Computed properties of CISb (Pmmn)

This crystal was modelled from CBrN (Pmmn) by replacing Br by I, then replacing N by Sb.

Method
The geometry is from HSE06+D3 (VASP, 520 eV cutoff) under symmetry constraints. Values from r2SCAN+D3(BJ) (VASP) follow a separate relaxation.

Computing times, on virtual CPUs of a shared AMD EPYC server
Method | k-points | One run
HSE06+D3 (VASP) | 4×3×3 | not given
r2SCAN+D3(BJ) (VASP) | 5×3×3 | not given
TASK (GPAW) | 5×3×3 | 3.8 min on 2 CPUs
TASK (GPAW, second run) | 5×3×3 | 5.2 min on 2 CPUs
DD-r2SCANH (VASP) | 3×2×2 | not given
One run is the wall time to compute the 6-atom cell from scratch, at fixed geometry with those k-points, plus any analysis of its bands, orbitals and charges, which differs between methods. One run of DD-r2SCANH (VASP) leaves out the run for its permittivity. Semilocal runs correct the energies, forces and stresses of HSE06+D3 (VASP) for a coarse k-mesh, and a single run's time leaves them out.

The cell's proportions changed by 26% as it relaxed. Spin-orbit coupling is left out of the properties listed below, though the crystal holds I and Sb. The formation energy's elemental references include diamond-cubic C and the I2 molecule. HSE06+D3 (VASP): In tests on layered crystals, this functional mostly had a layer's own lattice within 1%, but put the layers 2 to 3% too far apart. The HSE06+D3 k-mesh is coarse, which can put its gap about 0.05 eV off.

Structure
The crystal is orthorhombic (Pmmn). Its primitive cell in JSON:
{"lattice_angstrom": [[4.7055, 0.0, 0.0], [0.0, 6.8507, 0.0], [0.0, 0.0, 7.9022]], "species": ["C", "C", "Sb", "Sb", "I", "I"], "fractional": [[0.5, 0.5, 0.0928], [0.0, 0.0, 0.9072], [0.5, 0.5, 0.8579], [0.0, 0.0, 0.1421], [0.5, 0.5, 0.3435], [0.0, 0.0, 0.6565]]}

Properties
Property | Method and value
Band gap (eV) | HSE06+D3 gives 2.21, r2SCAN+D3(BJ) gives 1.34
Formation energy (eV/atom) | r2SCAN+D3(BJ) gives 1.307
Volume per atom (Å³) | HSE06+D3 gives 42.46, r2SCAN+D3(BJ) gives 37.91
Harmonic-mean electron mass (m_e) | HSE06+D3 gives 0.751, r2SCAN+D3(BJ) gives 0.685

In HSE06+D3 the gap is indirect; the valence edge is mainly Sb p and C p; the conduction edge is mainly C p and Sb p. TASK in the program GPAW disagrees on the harmonic-mean electron mass, giving 1.057 m_e. TASK in the program GPAW disagrees on the harmonic-mean electron mass, giving 1.057 m_e.

Stability
At 0 K, the machine-learned potential PET-OMat-S+D3(BJ) finds a vibration that is very soft or unstable. In r2SCAN+D3(BJ) it is unstable against its elements.